Relaxed structures: KAuO2

In KAuO2, every K atom was replaced by Li, Rb or Cs. Each began in the structure of KAuO2, and the atoms and the lattice relaxed within its symmetry.

KAuO2 (C2/m), relaxed in PBEsol (VASP) (doubtful: two programs disagree under PBEsol):
{"group": "C2/m", "cell": {"a": 7.613, "b": 3.069, "c": 6.748, "beta": 122.54}, "sites": [["Au", "2c", 0, 0, 0.5], ["K", "2a", 0, 0, 0], ["O", "4i", 0.0768, 0.5, 0.725]]}

KAuO2 (C2/m), relaxed in r2SCAN+rVV10 (VASP):
{"group": "C2/m", "cell": {"a": 7.417, "b": 3.069, "c": 6.783, "beta": 122.7}, "sites": [["Au", "2c", 0, 0, 0.5], ["K", "2a", 0, 0, 0], ["O", "4i", 0.0688, 0.5, 0.7233]]}

KAuO2 (C2/m), relaxed in PBEsol+D3(BJ) (SIESTA):
{"group": "C2/m", "cell": {"a": 7.245, "b": 3.078, "c": 6.611, "beta": 122.03}, "sites": [["Au", "2d", 0, 0.5, 0.5], ["K", "2a", 0, 0, 0], ["O", "4i", 0.1617, 0, 0.7251]]}

LiAuO2 (C2/m), unstable to distortion according to a learned potential, relaxed in PBEsol (VASP):
{"group": "C2/m", "cell": {"a": 5.957, "b": 2.981, "c": 5.708, "beta": 118.2}, "sites": [["Au", "2c", 0, 0, 0.5], ["Li", "2a", 0, 0, 0], ["O", "4i", 0.1125, 0.5, 0.7696]]}

LiAuO2 (C2/m), unstable to distortion according to a learned potential, relaxed in r2SCAN (VASP):
{"group": "C2/m", "cell": {"a": 5.935, "b": 2.986, "c": 5.712, "beta": 117.58}, "sites": [["Au", "2c", 0, 0, 0.5], ["Li", "2a", 0, 0, 0], ["O", "4i", 0.1106, 0.5, 0.7698]]}

LiAuO2 (C2/m), unstable to distortion according to a learned potential, relaxed in PBEsol+D3(BJ) (SIESTA):
{"group": "C2/m", "cell": {"a": 5.745, "b": 2.991, "c": 5.617, "beta": 117.67}, "sites": [["Au", "2c", 0, 0, 0.5], ["Li", "2a", 0, 0, 0], ["O", "4i", 0.1087, 0.5, 0.7763]]}

RbAuO2 (C2/m), relaxed in PBEsol (VASP):
{"group": "C2/m", "cell": {"a": 8.116, "b": 3.105, "c": 7.013, "beta": 124.24}, "sites": [["Au", "2c", 0, 0, 0.5], ["O", "4i", 0.073, 0.5, 0.7172], ["Rb", "2a", 0, 0, 0]]}

RbAuO2 (C2/m), relaxed in r2SCAN (VASP):
{"group": "C2/m", "cell": {"a": 8.109, "b": 3.115, "c": 7.1, "beta": 124.43}, "sites": [["Au", "2c", 0, 0, 0.5], ["O", "4i", 0.0692, 0.5, 0.7151], ["Rb", "2a", 0, 0, 0]]}

RbAuO2 (C2/m), relaxed in PBEsol+D3(BJ) (SIESTA):
{"group": "C2/m", "cell": {"a": 7.784, "b": 3.115, "c": 6.789, "beta": 123.06}, "sites": [["Au", "2d", 0, 0.5, 0.5], ["O", "4i", 0.1567, 0, 0.7169], ["Rb", "2a", 0, 0, 0]]}

CsAuO2 (C2/m), unstable to distortion according to a learned potential, relaxed in r2SCAN+rVV10 (VASP) (doubtful: it relaxed to a cell whose proportions differ from the given one's by over 8%):
{"group": "C2/m", "cell": {"a": 8.571, "b": 3.203, "c": 7.084, "beta": 124.71}, "sites": [["Au", "2d", 0, 0.5, 0.5], ["Cs", "2a", 0, 0, 0], ["O", "4i", 0.1506, 0, 0.7004]]}

CsAuO2 (C2/m), unstable to distortion according to a learned potential, relaxed in PBEsol+D3(BJ) (SIESTA) (doubtful: it relaxed to a cell whose proportions differ from the given one's by over 8%):
{"group": "C2/m", "cell": {"a": 8.262, "b": 3.195, "c": 6.898, "beta": 123.75}, "sites": [["Au", "2d", 0, 0.5, 0.5], ["Cs", "2a", 0, 0, 0], ["O", "4i", 0.1554, 0, 0.7045]]}

RbAuO2 (C2/m), held on the lattice of KAuO2, relaxed in HSE06 (VASP):
{"group": "C2/m", "cell": {"a": 7.674, "b": 3.051, "c": 6.84, "beta": 121.64}, "sites": [["Au", "2c", 0, 0, 0.5], ["O", "4i", 0.0753, 0.5, 0.7175], ["Rb", "2a", 0, 0, 0]]}

RbAuO2 (C2/m), held on the lattice of KAuO2, relaxed in PBEsol (VASP):
{"group": "C2/m", "cell": {"a": 7.613, "b": 3.069, "c": 6.749, "beta": 122.55}, "sites": [["Au", "2c", 0, 0, 0.5], ["O", "4i", 0.0703, 0.5, 0.7202], ["Rb", "2a", 0, 0, 0]]}

RbAuO2 (C2/m), held on the lattice of KAuO2, relaxed in r2SCAN (VASP):
{"group": "C2/m", "cell": {"a": 7.566, "b": 3.074, "c": 6.807, "beta": 122.42}, "sites": [["Au", "2c", 0, 0, 0.5], ["O", "4i", 0.0668, 0.5, 0.7183], ["Rb", "2a", 0, 0, 0]]}

RbAuO2 (C2/m), held on the lattice of KAuO2, relaxed in PBEsol+D3(BJ) (SIESTA):
{"group": "C2/m", "cell": {"a": 7.236, "b": 3.08, "c": 6.588, "beta": 121.85}, "sites": [["Au", "2d", 0, 0.5, 0.5], ["O", "4i", 0.168, 0, 0.7154], ["Rb", "2a", 0, 0, 0]]}
